Relaxed structures: Cs2LiLuI6

The Li and Lu atoms of Cs2LiLuI6 were arranged in different patterns on the sites that they share. All patterns used one cell of 20 atoms with 4 of these sites, and the atoms and the lattice relaxed.

Cs2LiLuI6 (I4/mmm), relaxed in HSE06 (VASP):
{"group": "I4/mmm", "cell": {"a": 8.465, "c": 11.958}, "sites": [["Cs", "4d", 0, 0.5, 0.25], ["I", "4e", 0, 0, 0.2512], ["I", "8h", 0.2486, 0.2486, 0.5], ["Li", "2a", 0, 0, 0], ["Lu", "2b", 0, 0, 0.5]]}

Cs2LiLuI6 (I4/mmm), relaxed in PBEsol (VASP):
{"group": "I4/mmm", "cell": {"a": 8.284, "c": 11.707}, "sites": [["Cs", "4d", 0, 0.5, 0.25], ["I", "4e", 0, 0, 0.2494], ["I", "8h", 0.2495, 0.2495, 0], ["Li", "2a", 0, 0, 0], ["Lu", "2b", 0, 0, 0.5]]}

Cs2LiLuI6 (I4/mmm), relaxed in r2SCAN (VASP):
{"group": "I4/mmm", "cell": {"a": 8.429, "c": 11.919}, "sites": [["Cs", "4d", 0, 0.5, 0.25], ["I", "4e", 0, 0, 0.2508], ["I", "8h", 0.2491, 0.2491, 0.5], ["Li", "2a", 0, 0, 0], ["Lu", "2b", 0, 0, 0.5]]}

Cs2LiLuI6 (P4/mmm), P4/mmm order with 67% unlike pairs, relaxed in HSE06 (VASP):
{"group": "P4/mmm", "cell": {"a": 8.532, "c": 5.979}, "sites": [["Cs", "2e", 0, 0.5, 0.5], ["I", "1b", 0, 0, 0.5], ["I", "1d", 0.5, 0.5, 0.5], ["I", "4j", 0.2562, 0.2562, 0], ["Li", "1a", 0, 0, 0], ["Lu", "1c", 0.5, 0.5, 0]]}

Cs2LiLuI6 (P4/mmm), P4/mmm order with 67% unlike pairs, relaxed in PBEsol (VASP):
{"group": "P4/mmm", "cell": {"a": 8.304, "c": 5.884}, "sites": [["Cs", "2e", 0, 0.5, 0.5], ["I", "1b", 0, 0, 0.5], ["I", "1d", 0.5, 0.5, 0.5], ["I", "4j", 0.2527, 0.2527, 0], ["Li", "1a", 0, 0, 0], ["Lu", "1c", 0.5, 0.5, 0]]}

Cs2LiLuI6 (P4/mmm), P4/mmm order with 67% unlike pairs, relaxed in r2SCAN (VASP):
{"group": "P4/mmm", "cell": {"a": 8.475, "c": 5.97}, "sites": [["Cs", "2e", 0, 0.5, 0.5], ["I", "1b", 0, 0, 0.5], ["I", "1d", 0.5, 0.5, 0.5], ["I", "4j", 0.255, 0.255, 0], ["Li", "1a", 0, 0, 0], ["Lu", "1c", 0.5, 0.5, 0]]}

Cs2LiLuI6 (P4/mmm), P4/mmm order with 33% unlike pairs, relaxed in HSE06 (VASP):
{"group": "P4/mmm", "cell": {"a": 5.973, "c": 12.67}, "sites": [["Cs", "2h", 0.5, 0.5, 0.1973], ["I", "2e", 0, 0.5, 0.5], ["I", "2f", 0, 0.5, 0], ["I", "2g", 0, 0, 0.2697], ["Li", "1a", 0, 0, 0], ["Lu", "1b", 0, 0, 0.5]]}

Cs2LiLuI6 (P4/mmm), P4/mmm order with 33% unlike pairs, relaxed in PBEsol (VASP):
{"group": "P4/mmm", "cell": {"a": 5.882, "c": 12.099}, "sites": [["Cs", "2h", 0.5, 0.5, 0.2013], ["I", "2e", 0, 0.5, 0.5], ["I", "2f", 0, 0.5, 0], ["I", "2g", 0, 0, 0.2617], ["Li", "1a", 0, 0, 0], ["Lu", "1b", 0, 0, 0.5]]}

Cs2LiLuI6 (P4/mmm), P4/mmm order with 33% unlike pairs, relaxed in r2SCAN (VASP):
{"group": "P4/mmm", "cell": {"a": 5.966, "c": 12.413}, "sites": [["Cs", "2h", 0.5, 0.5, 0.2026], ["I", "2e", 0, 0.5, 0.5], ["I", "2f", 0, 0.5, 0], ["I", "2g", 0, 0, 0.2656], ["Li", "1a", 0, 0, 0], ["Lu", "1b", 0, 0, 0.5]]}
